Fe2CoPb (F-43m)

Fe2CoPb was built from Fe2CoGe (F-43m) by replacing Ge by Pb.

Method
Our DFT code relaxed the cell in r2SCAN, with our DFT code's soft PAW datasets, plane waves to 500 eV, Gaussian smearing of 0.1 eV. A copy was also relaxed with the hybrid HSE06 (our DFT code), PBEsol (our DFT code) and the machine-learned potential PET-OMat-S.

Computing times, on virtual CPUs of a shared AMD EPYC server
Method | k-points | One run
r2SCAN (our DFT code) | 12×12×12 | 65 s on 1 CPU
r2SCAN (GPAW) | 12×12×12 | not given
PBEsol (our DFT code) | 12×12×12 | 47 s on 1 CPU
revTPSS (VASP) | 12×12×12 | not given
HSE06 (our DFT code) | 10×10×10 | 47 s on 12 CPUs
PET-OMat-S | n/a | under 1 s on 1 CPU
PBEsol+DMFT (w2dynamics) | 18×18×18 | not given
One run is the wall time to compute the 4-atom cell from scratch, at fixed geometry with those k-points, plus any analysis of its bands, orbitals and charges, which differs between methods. DMFT's k-points and times are for primitive cells, which can have fewer atoms, and one run covers its bands and all the iterations of its loop.

r2SCAN tends to overstate a metal's moments. HSE06 tends to make a metal's bands too wide and its moments too large, so a GGA is often nearer to measurement. The density of states is a broadened average over interpolated bands, and can be 20% or more from the value at the Fermi level itself. Bulk Fe2CoPb was computed with parallel spins. At its relaxed geometry under PBEsol, the lower of two antiparallel starts ends about 100 meV per magnetic atom higher, and no other order was tried.

Properties
Property | Method and value
Formation energy (eV/atom) | r2SCAN gives 0.380, HSE06 gives 0.260, PBEsol gives 0.372, PET-OMat-S gives 0.372
Spin moment per atom (μB) | r2SCAN gives 1.69, HSE06 gives 1.99, PBEsol gives 1.40
Volume per atom (Å³) | r2SCAN gives 14.21, HSE06 gives 15.54, PBEsol gives 13.53, PET-OMat-S gives 14.16
Bulk modulus (GPa) | PBEsol gives 162, PET-OMat-S gives 116
Density of states at E_F (states/eV per atom) | r2SCAN gives 0.83, HSE06 gives 0.42, PBEsol gives 0.78
Shear modulus (GPa) | PBEsol gives 48, PET-OMat-S gives 45
Debye temperature from elasticity (K) | PBEsol gives 286, PET-OMat-S gives 278

It has no band gap in r2SCAN, and the states at the Fermi level are mainly Fe d and Co d. It has none in HSE06 either. Dynamical mean-field theory (PBEsol+DMFT in w2dynamics; U = 7.3 eV and J = 0.88 eV on Co d; U = 6.6 eV and J = 0.82 eV on Fe d) describes the paramagnet at 600 K. Such results depend on U and J. The paramagnet is a bad metal, in which d electrons of Fe scatter too strongly to form quasiparticles, so it has no mass enhancement. It has unscreened d moments of up to 2.6 μB.

Stability
At 0 K, r2SCAN finds no imaginary vibration at the zone centre, though HSE06 finds it unstable, with imaginary vibration at the zone centre (down to 201i cm⁻¹). In r2SCAN it is unstable against its elements.

Structure
Cubic, F-43m (No. 216), with a = 6.104 Å
Fe 4a (0, 0, 0), 4c (1/4, 1/4, 1/4)
Co 4b (0, 0, 1/2)
Pb 4d (1/4, 1/4, 3/4)